Computed properties of VSi2C3 (Imm2)

VSi2C3 was derived from TiSi2C3 (Imm2; itself made from SiC by substitution) by replacing Ti by Hf, then replacing Hf by V.

We optimised the atoms and lattice with plane-wave r2SCAN in our DFT code, keeping the symmetry. We then ran LDA+SOC (VASP) on the result. For comparison we relaxed it with PBEsol (our DFT code) and the machine-learned potential SevenNet-l3i5.

Computing times, on virtual CPUs of a shared Intel Xeon server
Method | k-points | One run
r2SCAN (our DFT code) | 12×12×12 | 2.3 min on 2 CPUs
PBEsol (our DFT code) | 12×12×12 | 3.3 min on 1 CPU
LDA+SOC (VASP) | 12×12×12 | not given
SCAN (VASP) | 12×12×12 | not given
TASK (VASP) | 12×12×12 | not given
HISS (our DFT code) | 11×11×11 | 80 s on 12 CPUs
HSE06 (our DFT code) | 11×11×11 | 89 s on 12 CPUs
SevenNet-l3i5 | n/a | under 1 s on 1 CPU
PBEsol+DMFT (w2dynamics) | 12×12×12 | not given
One run is the wall time to compute the 6-atom cell from scratch, at fixed geometry with those k-points, plus any analysis of its bands, orbitals and charges, which differs between methods. DMFT's k-points and times are for primitive cells, which can have fewer atoms, and one run covers its bands and all the iterations of its loop.

r2SCAN tends to overstate a metal's moments. The formation energy's elemental references include diamond-cubic C. The density of states is a broadened average over interpolated bands, and can be 20% or more from the value at the Fermi level itself. Bulk VSi2C3 was computed with parallel spins. At its relaxed geometry under PBEsol, the lower of two antiparallel starts ends within 15 meV per magnetic atom, so the true order is left open. That test may not hold for r2SCAN, which finds much larger moments.

Property | r2SCAN | PBEsol | LDA+SOC | SevenNet-l3i5
Formation energy (eV/atom) | −0.056 | 0.067 | n/a | −0.027
Spin moment per atom (μB) | 0.17 | 0.13 | 0.01 | n/a
Volume per atom (Å³) | 10.88 | 10.76 | n/a | 10.77
Bulk modulus (GPa) | n/a | n/a | n/a | 213
Density of states at E_F (states/eV per atom) | 0.41 | 0.48 | 0.61 | n/a
Highest phonon at Γ (cm⁻¹) | 783 | 764 | n/a | 756

It has no band gap in r2SCAN, and the states at the Fermi level are mainly V d. Dynamical mean-field theory (PBEsol+DMFT in w2dynamics; U = 4.9 eV and J = 0.64 eV on V d) describes the paramagnet at 600 K. Such results depend on U and J. The paramagnet is a Fermi liquid. It has a mass enhancement of 1.4 and no large unscreened d moment.

At 0 K, r2SCAN finds no imaginary vibration at the zone centre.

Orthorhombic, Imm2 (No. 44), with a = 3.091 Å, b = 9.446 Å, c = 4.472 Å
C 2a (0, 0, 0.019), 4d (0, 0.327, 0.992)
Si 4d (0, 0.168, 0.251)
V 2b (0, 1/2, 0.245)